Relaxed structures: Ti3TaCo4Si4

In Ti3TaCo4Si4, a fraction x of the Ti atoms was replaced by Nb. Every composition used one cell of 12 atoms with 3 of these sites, and the atoms and the lattice relaxed.

Ti3TaCo4Si4 (Pmm2), relaxed in HSE06:
{"group": "Pmm2", "cell": {"a": 3.334, "b": 3.739, "c": 12.296}, "sites": [["Co", "1b", 0, 0.5, 0.65], ["Co", "1c", 0.5, 0, 0.0248], ["Co", "1d", 0.5, 0.5, 0.1706], ["Co", "1d", 0.5, 0.5, 0.4913], ["Si", "1a", 0, 0, 0.5063], ["Si", "1b", 0, 0.5, 0.0126], ["Si", "1b", 0, 0.5, 0.3262], ["Si", "1d", 0.5, 0.5, 0.7954], ["Ta", "1a", 0, 0, 0.8463], ["Ti", "1a", 0, 0, 0.1702], ["Ti", "1c", 0.5, 0, 0.3508], ["Ti", "1c", 0.5, 0, 0.6553]]}

Ti2NbTaCo4Si4 (Pmm2), unstable to distortion according to a learned potential, relaxed in HSE06:
{"group": "Pmm2", "cell": {"a": 3.379, "b": 3.754, "c": 12.314}, "sites": [["Co", "1b", 0, 0.5, 0.6526], ["Co", "1c", 0.5, 0, 0.0239], ["Co", "1d", 0.5, 0.5, 0.1686], ["Co", "1d", 0.5, 0.5, 0.4979], ["Nb", "1c", 0.5, 0, 0.3538], ["Si", "1a", 0, 0, 0.5123], ["Si", "1b", 0, 0.5, 0.0101], ["Si", "1b", 0, 0.5, 0.3138], ["Si", "1d", 0.5, 0.5, 0.7977], ["Ta", "1a", 0, 0, 0.8466], ["Ti", "1a", 0, 0, 0.1638], ["Ti", "1c", 0.5, 0, 0.659]]}

TiNb2TaCo4Si4 (Pmm2), relaxed in HSE06:
{"group": "Pmm2", "cell": {"a": 3.486, "b": 3.763, "c": 12.058}, "sites": [["Co", "1b", 0, 0.5, 0.65], ["Co", "1c", 0.5, 0, 0.0218], ["Co", "1d", 0.5, 0.5, 0.1705], ["Co", "1d", 0.5, 0.5, 0.4922], ["Nb", "1a", 0, 0, 0.1667], ["Nb", "1c", 0.5, 0, 0.656], ["Si", "1a", 0, 0, 0.5048], ["Si", "1b", 0, 0.5, 0.0075], ["Si", "1b", 0, 0.5, 0.3305], ["Si", "1d", 0.5, 0.5, 0.8041], ["Ta", "1a", 0, 0, 0.8458], ["Ti", "1c", 0.5, 0, 0.3501]]}

Nb3TaCo4Si4 (Pmm2), spin-polarized, unstable to distortion according to a learned potential, relaxed in HSE06 (doubtful):
{"group": "Pmm2", "cell": {"a": 3.569, "b": 3.913, "c": 12.18}, "sites": [["Co", "1b", 0, 0.5, 0.6625], ["Co", "1c", 0.5, 0, 0.0036], ["Co", "1d", 0.5, 0.5, 0.1663], ["Co", "1d", 0.5, 0.5, 0.4994], ["Nb", "1a", 0, 0, 0.1611], ["Nb", "1c", 0.5, 0, 0.3548], ["Nb", "1c", 0.5, 0, 0.6576], ["Si", "1a", 0, 0, 0.5105], ["Si", "1b", 0, 0.5, 0.0114], ["Si", "1b", 0, 0.5, 0.3146], ["Si", "1d", 0.5, 0.5, 0.8097], ["Ta", "1a", 0, 0, 0.8485]]}
